Relaxed structures: CoNi3B2

Films of CoNi3B2 with (110) faces were cut to different thicknesses. Each has the bulk's composition, and bare surfaces. Indices refer to the conventional cell of the ordered crystal (Fmm2). On the tetragonal axes of the simpler crystal in which Co and Ni aren't told apart, (110) is of the type {112}. The in-plane lattice was held at the bulk's, and all atoms relaxed.

The (110) surface of CoNi3B2 (Fmm2), 3.6 Å film, spin-polarized, relaxed in PBEsol (VASP):
12
Lattice="6.9654 0 0 0 4.0571 0 0 0 15.999" pbc="T T F"
Ni 3.487 2.168 6.717
Ni 1.229 1.064 7.049
Co 5.728 1.058 7.11
B 1.867 3.137 7.23
B 5.099 3.128 7.237
Ni 3.486 0.169 8.03
Ni 0.003 3.068 7.969
B 1.616 0.109 8.762
B 5.35 0.1 8.769
Co 2.245 2.18 8.889
Ni 4.711 2.174 8.95
Ni 0.004 1.069 9.282

The (110) surface of CoNi3B2 (Fmm2), 5.4 Å film, spin-polarized, relaxed in PBEsol (VASP):
18
Lattice="6.9654 0 0 0 4.0571 0 0 0 17.7915" pbc="T T F"
Ni 3.495 2.179 6.607
Ni 1.183 1.043 7.146
Co 5.769 1.042 7.197
B 1.821 3.131 7.2
B 5.156 3.142 7.163
Ni 3.479 0.161 7.708
Ni 0.008 3.115 8.106
B 1.728 0.13 8.896
B 5.268 0.13 8.896
Co 2.285 2.158 8.896
Ni 4.621 2.158 8.896
Ni 0.008 1.201 9.685
Ni 3.479 0.098 10.083
B 1.821 1.186 10.592
B 5.156 1.175 10.629
Ni 1.183 3.274 10.645
Co 5.769 3.275 10.594
Ni 3.495 2.137 11.185

The (110) surface of CoNi3B2 (Fmm2), 7.2 Å film, spin-polarized, relaxed in PBEsol (VASP):
24
Lattice="6.9654 0 0 0 4.0571 0 0 0 19.5841" pbc="T T F"
Ni 3.497 2.17 6.629
Ni 1.207 1.056 7.123
Co 5.752 1.055 7.175
B 1.842 3.12 7.212
B 5.142 3.131 7.182
Ni 3.484 0.156 7.743
Ni 0.009 3.12 8.038
B 1.745 0.129 8.869
B 5.233 0.118 8.887
Ni 4.623 2.149 8.943
Co 2.298 2.153 8.932
Ni 6.96 1.143 9.438
Ni 3.477 0.196 10.146
Ni 1.14 3.247 10.641
B 1.751 1.221 10.697
B 5.228 1.21 10.715
Co 5.78 3.243 10.652
Ni 3.492 2.276 11.546
Ni 0.002 1.182 11.841
Co 2.269 0.284 12.409
B 1.66 2.265 12.403
B 5.325 2.276 12.372
Ni 4.689 0.283 12.461
Ni 0.014 3.226 12.955
